Crystal record: Fe2Co4NiPd3 (P1)

Fe2Co4NiPd3 was modelled from FeCo2Ni2 (C2/m; itself made from Ni by substitution) by replacing 75% of the Ni by Pd in an ordered pattern.

PBEsol: plane-wave DFT (VASP), gave the structure
PET-OMat-S: machine-learned potential, relaxed for itself
r2SCAN: meta-GGA DFT (VASP), at the PBEsol geometry

Computing times, on virtual CPUs of a shared Intel Xeon server
Method | k-points | One run
PBEsol (VASP) | 9×8×6 | 4.5 min on 16 CPUs
r2SCAN (VASP) | 9×8×6 | 20 min on 16 CPUs
PET-OMat-S | n/a | under 1 s on 1 CPU
One run is the wall time to compute the 10-atom cell from scratch, at fixed geometry with those k-points, plus any analysis of its bands, orbitals and charges, which differs between methods.

The density of states is a broadened average over interpolated bands, and can be 20% or more from the value at the Fermi level itself. The spins were started parallel, and another order may lie lower.

The crystal is triclinic (P1). Its primitive cell in JSON:
{"lattice_angstrom": [[-4.2328, 1.2922, 0.0282], [0.0005, 5.1701, -0.0051], [-1.1161, -1.2871, -5.4599]], "species": ["Fe", "Fe", "Co", "Co", "Co", "Co", "Ni", "Pd", "Pd", "Pd"], "fractional": [[0.4963, 0.2489, 0.5045], [0.5012, 0.7546, 0.5059], [0.9008, 0.9516, 0.6836], [0.9063, 0.4363, 0.68], [0.0971, 0.0556, 0.3189], [0.1014, 0.5547, 0.3202], [0.2992, 0.1465, 0.8862], [0.2911, 0.6484, 0.8917], [0.6932, 0.8565, 0.1073], [0.7134, 0.3468, 0.1017]]}

Property | PBEsol | PET-OMat-S | r2SCAN
Formation energy (eV/atom) | 0.048 | 0.034 | n/a
Spin moment per atom (μB) | 1.37 | n/a | 1.49
Volume per atom (Å³) | 11.97 | 12.53 | n/a
Bulk modulus (GPa) | n/a | 155 | n/a
Density of states within 0.4 eV of E_F (states/eV per atom) | 1.03 | n/a | 0.83

It has no band gap in PBEsol.

At 0 K, PET-OMat-S finds no imaginary vibration at the zone centre. In PBEsol it is unstable against its elements.